Cubic NiNb from first principles

NiNb was derived from NiTi (Pm-3m) by replacing Ti by Nb.

How was it computed?
GPAW relaxed the cell in PBEsol, with GPAW's PBE PAW data sets, plane waves to 600 eV, Gaussian smearing of 0.1 eV. A copy was also relaxed with the hybrid HSE06 (our DFT code), the machine-learned potential MACE-MPA-0 and r2SCAN (our DFT code).

Computing times, on virtual CPUs of a shared AMD EPYC server
Method | k-points | One run
PBEsol (GPAW) | 12×12×12 | not given
r2SCAN (our DFT code) | 12×12×12 | 6.6 s on 1 CPU
mBEEF (VASP) | 12×12×12 | not given
HSE06 (our DFT code) | 10×10×10 | 25 s on 2 CPUs
RPA@r2SCAN (VASP) | n/a | not given
MACE-MPA-0 | n/a | under 1 s on 1 CPU
One run is the wall time to compute the 2-atom cell from scratch, at fixed geometry with those k-points, plus any analysis of its bands, orbitals and charges, which differs between methods. The RPA's time for a cell covers about twenty starts of its program, on the primitive cell and several k-meshes, which count as one run.

A machine-learned potential finds that this structure, once disturbed, distorts and gains at least 124 meV per atom. The properties listed below are for a state with no moment on Ni. The Fermi velocity is from interpolated bands, which at times puts it 10 to 20% too low. HSE06 tends to make a metal's bands too wide and its moments too large, so a GGA is often nearer to measurement. The density of states is a broadened average over interpolated bands, and can be 20% or more from the value at the Fermi level itself.

What does the calculation predict?
Property | Method and value
Formation energy (eV/atom) | PBEsol gives −0.035, HSE06 gives 0.088, MACE-MPA-0 gives −0.034, r2SCAN gives 0.015
Volume per atom (Å³) | PBEsol gives 14.06, HSE06 gives 14.20, MACE-MPA-0 gives 14.77, r2SCAN gives 14.34
Density of states at E_F (states/eV per atom) | PBEsol gives 1.42, HSE06 gives 1.20, r2SCAN gives 1.41
Highest phonon at Γ (cm⁻¹) | HSE06 gives 102, MACE-MPA-0 gives 127, r2SCAN gives 127
Mean Fermi velocity (10⁵ m/s) | PBEsol gives 3.4, HSE06 gives 3.7, r2SCAN gives 3.4

It has no band gap in PBEsol, and the states at the Fermi level are mainly Ni d and Nb d. It has none in HSE06 either.

What is known of its stability?
At 0 K, PBEsol finds it unstable against strain. The RPA's numerical error is about 5 meV per atom in a crystal with a clear gap and 15 in one without, or at times three times that, so it doesn't resolve smaller differences. Its formation energies count from magnetic elements whose own energies can be 0.1 to 0.2 eV per atom off. In RPA@r2SCAN (VASP), at the PBEsol geometry and so with some strain energy, this crystal's formation energy from the elements is −0.007 eV/atom.

Where are the atoms?
Cubic, Pm-3m (No. 221), with a = 3.041 Å
Nb 1a (0, 0, 0)
Ni 1b (1/2, 1/2, 1/2)